Relaxed structures: NbMoPt4

Films of NbMoPt4 with (110) faces were cut to different thicknesses. Each has the bulk's composition, and bare surfaces. Indices refer to the conventional cell of the ordered crystal (Pmmm). The in-plane lattice was held at the bulk's, and all atoms relaxed.

The (110) surface of NbMoPt4 (Pmmm), 4.5 Å film, relaxed in r2SCAN (VASP):
12
Lattice="8.4144 0 0 0 4.8469 0 0 0 15.2629" pbc="T T F"
Pt 1.37 0.971 6.545
Pt 7.044 0.971 6.545
Pt 2.852 3.34 6.463
Pt 5.562 3.34 6.463
Nb 0 3.433 6.522
Mo 4.207 0.844 6.678
Mo 4.207 4.068 8.585
Nb 0 1.479 8.741
Pt 1.37 3.941 8.718
Pt 7.044 3.941 8.718
Pt 2.852 1.572 8.8
Pt 5.562 1.572 8.8

The (110) surface of NbMoPt4 (Pmmm), 4.5 Å film, relaxed in PBEsol (VASP):
12
Lattice="8.3542 0 0 0 4.8168 0 0 0 15.2629" pbc="T T F"
Pt 2.828 3.306 6.485
Pt 5.526 3.306 6.485
Nb 0 3.393 6.526
Pt 1.365 0.947 6.55
Pt 6.989 0.947 6.55
Mo 4.177 0.837 6.67
Mo 4.177 4.045 8.593
Nb 0 1.488 8.736
Pt 1.365 3.934 8.712
Pt 6.989 3.934 8.712
Pt 2.828 1.576 8.778
Pt 5.526 1.576 8.778

The (110) surface of NbMoPt4 (Pmmm), 6.8 Å film, relaxed in r2SCAN (VASP):
18
Lattice="8.4144 0 0 0 4.8469 0 0 0 17.5257" pbc="T T F"
Pt 1.389 1.06 6.476
Pt 7.025 1.06 6.476
Nb 0 3.488 6.509
Pt 2.843 3.451 6.509
Pt 5.571 3.451 6.509
Mo 4.207 0.961 6.631
Nb 0 1.659 8.763
Pt 2.833 1.659 8.763
Pt 5.582 1.659 8.763
Pt 1.368 4.082 8.763
Mo 4.207 4.082 8.763
Pt 7.047 4.082 8.763
Mo 4.207 2.357 10.895
Pt 1.389 2.258 11.05
Pt 7.025 2.258 11.05
Nb 0 4.677 11.017
Pt 2.843 4.713 11.016
Pt 5.571 4.713 11.016

The (110) surface of NbMoPt4 (Pmmm), 6.8 Å film, relaxed in PBEsol (VASP):
18
Lattice="8.3542 0 0 0 4.8168 0 0 0 17.5257" pbc="T T F"
Pt 1.385 1.014 6.503
Pt 6.97 1.014 6.503
Nb 0 3.427 6.52
Pt 2.82 3.393 6.532
Pt 5.534 3.393 6.532
Mo 4.177 0.93 6.633
Nb 0 1.649 8.763
Pt 2.816 1.649 8.763
Pt 5.538 1.649 8.763
Pt 1.361 4.057 8.763
Mo 4.177 4.057 8.763
Pt 6.993 4.057 8.763
Mo 4.177 2.368 10.893
Pt 1.385 2.284 11.023
Pt 6.97 2.284 11.023
Nb 0 4.688 11.006
Pt 2.82 4.721 10.994
Pt 5.534 4.721 10.994

The (110) surface of NbMoPt4 (Pmmm), 9.1 Å film, relaxed in r2SCAN (VASP):
24
Lattice="8.4144 0 0 0 4.8469 0 0 0 19.7886" pbc="T T F"
Pt 1.401 0.995 6.493
Pt 7.013 0.995 6.493
Nb 0 3.44 6.463
Pt 2.837 3.378 6.483
Pt 5.578 3.378 6.483
Mo 4.207 0.895 6.632
Nb 0 1.678 8.732
Pt 1.378 4.091 8.72
Pt 7.036 4.091 8.72
Mo 4.207 4.167 8.658
Pt 2.845 1.708 8.787
Pt 5.57 1.708 8.787
Pt 2.845 0.016 11.001
Pt 5.57 0.016 11.001
Nb 0 0.046 11.056
Mo 4.207 2.404 11.131
Pt 1.378 2.48 11.069
Pt 7.036 2.48 11.069
Mo 4.207 0.829 13.157
Pt 1.401 0.729 13.296
Pt 7.013 0.729 13.296
Nb 0 3.131 13.325
Pt 2.837 3.193 13.306
Pt 5.578 3.193 13.306

The (110) surface of NbMoPt4 (Pmmm), 9.1 Å film, relaxed in PBEsol (VASP):
24
Lattice="8.3542 0 0 0 4.8168 0 0 0 19.7886" pbc="T T F"
Pt 1.397 0.933 6.52
Pt 6.957 0.933 6.52
Pt 2.816 3.309 6.522
Pt 5.539 3.309 6.522
Nb 0 3.369 6.486
Mo 4.177 0.857 6.641
Nb 0 1.646 8.737
Pt 1.37 4.048 8.738
Pt 6.984 4.048 8.738
Mo 4.177 4.104 8.694
Pt 2.824 1.672 8.79
Pt 5.53 1.672 8.79
Pt 2.824 0.042 10.999
Pt 5.53 0.042 10.999
Nb 0 0.068 11.051
Mo 4.177 2.426 11.095
Pt 1.37 2.482 11.051
Pt 6.984 2.482 11.051
Mo 4.177 0.856 13.148
Pt 1.397 0.78 13.269
Pt 6.957 0.78 13.269
Nb 0 3.161 13.302
Pt 2.816 3.221 13.267
Pt 5.539 3.221 13.267
